Relaxed structures: V3Ru2Ga2

Films of V3Ru2Ga2 with (10-11) faces were cut to different thicknesses. Each has the bulk's composition, and bare surfaces. Indices refer to the conventional cell of the ordered crystal (R-3m). The in-plane lattice was held at the bulk's, and all atoms relaxed.

V3Ru2Ga2 (R-3m), relaxed in PBEsol (GPAW):
{"group": "R-3m", "cell": {"a": 4.224, "c": 18.193}, "sites": [["Ga", "6c", 0, 0, 0.4277], ["Ru", "6c", 0, 0, 0.2851], ["V", "3a", 0, 0, 0], ["V", "6c", 0, 0, 0.1518]]}

The (10-11) surface of V3Ru2Ga2 (R-3m), 3.6 Å film, relaxed in r2SCAN (VASP):
7
Lattice="6.551 -0.0018 0 -1.3711 4.0123 0 0 0 16.0642" pbc="T T F"
Ga 2.057 0.703 6.485
Ru 4.865 3.903 7.119
V 2.572 3.119 7.931
V -0.001 2.24 8.032
V 3.978 1.359 8.134
Ru 1.684 0.576 8.946
Ga 4.493 3.776 9.579

The (10-11) surface of V3Ru2Ga2 (R-3m), 3.6 Å film, relaxed in PBEsol (GPAW):
7
Lattice="6.5362 0.0018 0 -1.3657 3.9967 0 0 0 16.0642" pbc="T T F"
Ga 2.048 0.7 6.457
Ru 4.847 3.888 7.144
V 2.559 3.106 7.946
V 0.001 2.232 8.032
V 3.978 1.36 8.118
Ru 1.691 0.578 8.92
Ga 4.49 3.766 9.608

The (10-11) surface of V3Ru2Ga2 (R-3m), 7.2 Å film, relaxed in r2SCAN (VASP):
14
Lattice="6.551 -0.0018 0 -1.3711 4.0123 0 0 0 19.6432" pbc="T T F"
Ga 2.023 0.691 6.582
Ru 4.85 3.898 7.124
V 2.507 3.097 7.469
V -0.038 2.227 7.998
V 3.946 1.349 8.51
Ru 1.728 0.591 9.121
Ga 4.466 3.767 9.578
Ga 2.083 2.952 10.065
Ru -0.359 2.118 10.522
V 3.974 1.358 11.133
V 1.408 0.481 11.645
V 4.042 3.622 12.174
Ru 1.699 2.821 12.519
Ga -0.654 2.017 13.062

The (10-11) surface of V3Ru2Ga2 (R-3m), 7.2 Å film, relaxed in PBEsol (GPAW):
14
Lattice="6.5362 0.0018 0 -1.3657 3.9967 0 0 0 19.6432" pbc="T T F"
Ga 1.993 0.681 6.587
Ru 4.804 3.873 7.141
V 2.496 3.085 7.485
V -0.038 2.219 7.999
V 3.941 1.347 8.506
Ru 1.725 0.589 9.124
Ga 4.468 3.759 9.588
Ga 2.07 2.939 10.055
Ru -0.357 2.11 10.519
V 3.962 1.354 11.137
V 1.405 0.48 11.644
V 4.042 3.613 12.158
Ru 1.734 2.824 12.502
Ga -0.625 2.018 13.056

The (10-11) surface of V3Ru2Ga2 (R-3m), 10.7 Å film, relaxed in r2SCAN (VASP):
21
Lattice="6.551 -0.0018 0 -1.3711 4.0123 0 0 0 23.2221" pbc="T T F"
Ga 2.017 0.689 6.567
Ru 4.839 3.894 7.115
V 2.5 3.095 7.447
V -0.026 2.231 7.991
V 3.959 1.353 8.505
Ru 1.736 0.593 9.097
Ga 4.478 3.771 9.573
Ga 2.065 2.946 10.065
Ru -0.349 2.121 10.579
V 3.947 1.349 11.061
V 1.37 0.468 11.611
V 3.972 3.598 12.161
Ru 1.718 2.827 12.644
Ga 5.855 2.001 13.157
Ga 3.442 1.176 13.649
Ru 1.003 0.343 14.125
V 3.96 3.594 14.717
V 1.395 2.717 15.231
V 5.419 1.852 15.775
Ru 3.081 1.053 16.107
Ga 0.723 0.247 16.656

The (10-11) surface of V3Ru2Ga2 (R-3m), 10.7 Å film, relaxed in PBEsol (GPAW):
21
Lattice="6.5362 0.0018 0 -1.3657 3.9967 0 0 0 23.2221" pbc="T T F"
Ga 1.981 0.677 6.576
Ru 4.785 3.867 7.144
V 2.481 3.079 7.472
V -0.025 2.223 7.998
V 3.953 1.351 8.506
Ru 1.731 0.592 9.103
Ga 4.477 3.762 9.595
Ga 2.052 2.933 10.076
Ru -0.35 2.112 10.583
V 3.941 1.347 11.057
V 1.367 0.467 11.611
V 3.963 3.586 12.165
Ru 1.718 2.819 12.639
Ga 5.852 2 13.147
Ga 3.427 1.171 13.627
Ru 1.003 0.343 14.119
V 3.951 3.582 14.716
V 1.393 2.708 15.225
V 5.424 1.853 15.75
Ru 3.12 1.066 16.078
Ga 0.753 0.257 16.647
